Relaxed structures: LaRhAsO

In LaRhAsO, one As atom in 8 was replaced by Si, Sb or Pb. All runs used one cell of 32 atoms, in which the atoms and the lattice relaxed.

LaRhAsO (P4/nmm), relaxed in r2SCAN+SOC:
{"group": "P4/nmm", "origin": 2, "cell": {"a": 4.11, "c": 8.631}, "sites": [["As", "2c", 0.25, 0.25, 0.8465], ["La", "2c", 0.25, 0.25, 0.3603], ["O", "2b", 0.25, 0.75, 0.5], ["Rh", "2a", 0.25, 0.75, 0]]}

LaRhAsO (P4/nmm), relaxed in HSE06:
{"group": "P4/nmm", "origin": 2, "cell": {"a": 4.085, "c": 8.632}, "sites": [["As", "2c", 0.25, 0.25, 0.8473], ["La", "2c", 0.25, 0.25, 0.3605], ["O", "2b", 0.25, 0.75, 0.5], ["Rh", "2a", 0.25, 0.75, 0]]}

Si substituting for As in LaRhAsO (P4/nmm), 1 in 8, relaxed in r2SCAN:
{"group": "I4mm", "cell": {"a": 8.187, "c": 17.36}, "sites": [["As", "2a", 0, 0, 0.922], ["As", "4b", 0, 0.5, 0.4218], ["As", "8c", 0.2493, 0.2493, 0.0767], ["La", "2a", 0, 0, 0.1795], ["La", "2a", 0, 0, 0.6804], ["La", "4b", 0, 0.5, 0.1802], ["La", "8c", 0.2491, 0.2491, 0.3199], ["O", "8d", 0, 0.2494, 0.2497], ["O", "8d", 0, 0.2502, 0.7498], ["Rh", "8d", 0, 0.2497, 0.9987], ["Rh", "8d", 0, 0.2509, 0.5002], ["Si", "2a", 0, 0, 0.4336]]}

Si substituting for As in LaRhAsO (P4/nmm), 1 in 8, relaxed in PBEsol:
{"group": "I4mm", "cell": {"a": 8.125, "c": 17.043}, "sites": [["As", "2a", 0, 0, 0.9204], ["As", "4b", 0, 0.5, 0.4198], ["As", "8c", 0.2494, 0.2494, 0.0786], ["La", "2a", 0, 0, 0.1788], ["La", "2a", 0, 0, 0.6797], ["La", "4b", 0, 0.5, 0.1797], ["La", "8c", 0.2491, 0.2491, 0.3205], ["O", "8d", 0, 0.2494, 0.2497], ["O", "8d", 0, 0.2501, 0.7498], ["Rh", "8d", 0, 0.2498, 0.9988], ["Rh", "8d", 0, 0.2515, 0.5003], ["Si", "2a", 0, 0, 0.4315]]}

Si substituting for As in LaRhAsO (P4/nmm), 1 in 8, relaxed in HSE06:
{"group": "I4mm", "cell": {"a": 8.142, "c": 17.344}, "sites": [["As", "2a", 0, 0, 0.9233], ["As", "4b", 0, 0.5, 0.4212], ["As", "8c", 0.2492, 0.2492, 0.0763], ["La", "2a", 0, 0, 0.1794], ["La", "2a", 0, 0, 0.6803], ["La", "4b", 0, 0.5, 0.1806], ["La", "8c", 0.2491, 0.2491, 0.3198], ["O", "8d", 0, 0.2491, 0.2497], ["O", "8d", 0, 0.2499, 0.7498], ["Rh", "8d", 0, 0.2501, 0.9987], ["Rh", "8d", 0, 0.2519, 0.5003], ["Si", "2a", 0, 0, 0.4348]]}

Sb substituting for As in LaRhAsO (P4/nmm), 1 in 8, relaxed in r2SCAN:
{"group": "I4mm", "cell": {"a": 8.265, "c": 17.317}, "sites": [["As", "2a", 0, 0, 0.9217], ["As", "4b", 0, 0.5, 0.4243], ["As", "8c", 0.2477, 0.2477, 0.077], ["La", "2a", 0, 0, 0.1815], ["La", "2a", 0, 0, 0.678], ["La", "4b", 0, 0.5, 0.1799], ["La", "8c", 0.2475, 0.2475, 0.818], ["O", "8d", 0, 0.2489, 0.7483], ["O", "8d", 0, 0.2512, 0.25], ["Rh", "8d", 0, 0.2467, 0.9995], ["Rh", "8d", 0, 0.2592, 0.5046], ["Sb", "2a", 0, 0, 0.4209]]}

Sb substituting for As in LaRhAsO (P4/nmm), 1 in 8, relaxed in PBEsol:
{"group": "I4mm", "cell": {"a": 8.191, "c": 17.029}, "sites": [["As", "2a", 0, 0, 0.9201], ["As", "4b", 0, 0.5, 0.4223], ["As", "8c", 0.2477, 0.2477, 0.0791], ["La", "2a", 0, 0, 0.1811], ["La", "2a", 0, 0, 0.6771], ["La", "4b", 0, 0.5, 0.1793], ["La", "8c", 0.2472, 0.2472, 0.8186], ["O", "8d", 0, 0.2488, 0.7482], ["O", "8d", 0, 0.2513, 0.2502], ["Rh", "8d", 0, 0.2473, 0.9997], ["Rh", "8d", 0, 0.258, 0.5044], ["Sb", "2a", 0, 0, 0.4177]]}

Sb substituting for As in LaRhAsO (P4/nmm), 1 in 8, relaxed in HSE06:
{"group": "I4mm", "cell": {"a": 8.223, "c": 17.286}, "sites": [["As", "2a", 0, 0, 0.9209], ["As", "4b", 0, 0.5, 0.4247], ["As", "8c", 0.2473, 0.2473, 0.0766], ["La", "2a", 0, 0, 0.1818], ["La", "2a", 0, 0, 0.6782], ["La", "4b", 0, 0.5, 0.1799], ["La", "8c", 0.2475, 0.2475, 0.8179], ["O", "8d", 0, 0.249, 0.7482], ["O", "8d", 0, 0.2512, 0.2502], ["Rh", "8d", 0, 0.2453, 0.9996], ["Rh", "8d", 0, 0.2603, 0.5045], ["Sb", "2a", 0, 0, 0.4222]]}

Pb substituting for As in LaRhAsO (P4/nmm), 1 in 8, relaxed in r2SCAN:
{"group": "I4mm", "cell": {"a": 8.252, "c": 17.4}, "sites": [["As", "2a", 0, 0, 0.9212], ["As", "4b", 0, 0.5, 0.4241], ["As", "8c", 0.2472, 0.2472, 0.0775], ["La", "2a", 0, 0, 0.1816], ["La", "2a", 0, 0, 0.677], ["La", "4b", 0, 0.5, 0.1798], ["La", "8c", 0.2461, 0.2461, 0.8174], ["O", "8d", 0, 0.2485, 0.7477], ["O", "8d", 0, 0.2513, 0.2503], ["Pb", "2a", 0, 0, 0.4163], ["Rh", "8d", 0, 0.2465, 0.9992], ["Rh", "8d", 0, 0.2624, 0.507]]}

Pb substituting for As in LaRhAsO (P4/nmm), 1 in 8, relaxed in PBEsol:
{"group": "I4mm", "cell": {"a": 8.19, "c": 17.079}, "sites": [["As", "2a", 0, 0, 0.9199], ["As", "4b", 0, 0.5, 0.4223], ["As", "8c", 0.2471, 0.2471, 0.0794], ["La", "2a", 0, 0, 0.1811], ["La", "2a", 0, 0, 0.6761], ["La", "4b", 0, 0.5, 0.1792], ["La", "8c", 0.2458, 0.2458, 0.8179], ["O", "8d", 0, 0.2484, 0.7475], ["O", "8d", 0, 0.2513, 0.2505], ["Pb", "2a", 0, 0, 0.4136], ["Rh", "8d", 0, 0.2469, 0.9992], ["Rh", "8d", 0, 0.2617, 0.507]]}

Pb substituting for As in LaRhAsO (P4/nmm), 1 in 8, relaxed in r2SCAN+SOC:
{"group": "I4mm", "cell": {"a": 8.248, "c": 17.409}, "sites": [["As", "2a", 0, 0, 0.9213], ["As", "4b", 0, 0.5, 0.4244], ["As", "8c", 0.2473, 0.2473, 0.0777], ["La", "2a", 0, 0, 0.1815], ["La", "2a", 0, 0, 0.6771], ["La", "4b", 0, 0.5, 0.1796], ["La", "8c", 0.2463, 0.2463, 0.8173], ["O", "8d", 0, 0.2486, 0.7478], ["O", "8d", 0, 0.2514, 0.2502], ["Pb", "2a", 0, 0, 0.4157], ["Rh", "8d", 0, 0.2466, 0.9992], ["Rh", "8d", 0, 0.2617, 0.5069]]}

Pb substituting for As in LaRhAsO (P4/nmm), 1 in 8, relaxed in HSE06:
{"group": "I4mm", "cell": {"a": 8.216, "c": 17.361}, "sites": [["As", "2a", 0, 0, 0.9221], ["As", "4b", 0, 0.5, 0.4243], ["As", "8c", 0.2471, 0.2471, 0.0769], ["La", "2a", 0, 0, 0.1818], ["La", "2a", 0, 0, 0.677], ["La", "4b", 0, 0.5, 0.18], ["La", "8c", 0.246, 0.246, 0.8173], ["O", "8d", 0, 0.2484, 0.7476], ["O", "8d", 0, 0.2511, 0.2504], ["Pb", "2a", 0, 0, 0.4169], ["Rh", "8d", 0, 0.2466, 0.9992], ["Rh", "8d", 0, 0.263, 0.507]]}
